Crystal record: MnSiSb2 (P3m1)

The starting structure is that of GaN (P6_3mc), with N replaced by Sb and Ga replaced by equal parts of Mn and Si in one ordered arrangement.

Method
The geometry is from PBEsol (VASP, 500 eV cutoff) under symmetry constraints. Values from the machine-learned potential PET-OMat-S follow a separate relaxation.

Computing times, on virtual CPUs of a shared server
Method | k-points | One run
PBEsol (VASP) | 11×11×5 | 2.3 min on 2 CPUs
PET-OMat-S | n/a | under 1 s on 1 CPU
One run is the wall time to compute the 4-atom cell from scratch, at fixed geometry with those k-points, plus any analysis of its bands, orbitals and charges, which differs between methods.

The density of states is a broadened average over interpolated bands, and can be 20% or more from the value at the Fermi level itself. The formation energy's elemental references include antiferromagnetic fcc Mn. The Fermi velocity is from interpolated bands, which at times puts it 10 to 20% too low. Bulk MnSiSb2 was computed with parallel spins. At its relaxed geometry under PBEsol, the lower of two antiparallel starts ends within 15 meV per magnetic atom, so the true order is left open.

Properties
Formation energy (eV/atom): PBEsol gives 0.390, PET-OMat-S gives 0.346
Spin moment per atom (μB): PBEsol gives 0.89
Volume per atom (Å³): PBEsol gives 26.46, PET-OMat-S gives 28.84
Bulk modulus (GPa): PET-OMat-S gives 35
Density of states at E_F (states/eV per atom): PBEsol gives 0.50
Highest phonon at Γ (cm⁻¹): PBEsol gives 364, PET-OMat-S gives 334
Mean Fermi velocity (10⁵ m/s): PBEsol gives 4.0

It has no band gap in PBEsol, and the states at the Fermi level are mainly Mn d.

Stability
At 0 K, PBEsol finds no imaginary vibration at the zone centre. In PBEsol it is unstable against its elements.

Structure
The crystal is trigonal (P3m1). Its primitive cell in JSON:
{"lattice_angstrom": [[4.0283, 0.0, 0.0], [-2.0142, 3.4886, 0.0], [0.0, 0.0, 7.5311]], "species": ["Si", "Mn", "Sb", "Sb"], "fractional": [[0.0, 0.0, 0.5179], [0.6667, 0.3333, 0.0121], [0.0, 0.0, 0.8618], [0.6667, 0.3333, 0.3583]]}